Relaxed structures: NaPN2

Biaxial strain was applied to NaPN2 in the (001) plane. Positive strain is tensile. The atoms and the rest of the lattice relaxed, so that the only stress is the imposed one.

NaPN2 (I-42d), +1.5% biaxial strain in the (001) plane, relaxed in PBEsol (Quantum ESPRESSO):
{"group": "I-42d", "cell": {"a": 5.049, "c": 6.895}, "sites": [["N", "8d", 0.124, 0.75, 0.125], ["Na", "4b", 0, 0, 0.5], ["P", "4a", 0, 0, 0]]}

NaPN2 (I-42d), +3% biaxial strain in the (001) plane, relaxed in PBEsol (Quantum ESPRESSO):
{"group": "I-42d", "cell": {"a": 5.123, "c": 6.779}, "sites": [["N", "8d", 0.1216, 0.75, 0.125], ["Na", "4b", 0, 0, 0.5], ["P", "4a", 0, 0, 0]]}

NaPN2 (I-42d), +4.5% biaxial strain in the (001) plane, relaxed in PBEsol (Quantum ESPRESSO):
{"group": "I-42d", "cell": {"a": 5.198, "c": 6.672}, "sites": [["N", "8d", 0.1188, 0.75, 0.125], ["Na", "4b", 0, 0, 0.5], ["P", "4a", 0, 0, 0]]}

NaPN2 (I-42d), +4.5% biaxial strain in the (001) plane, other dimensions held, relaxed in PBEsol (Quantum ESPRESSO):
{"group": "I-42d", "cell": {"a": 5.198, "c": 7.02}, "sites": [["N", "8d", 0.1117, 0.75, 0.125], ["Na", "4b", 0, 0, 0.5], ["P", "4a", 0, 0, 0]]}
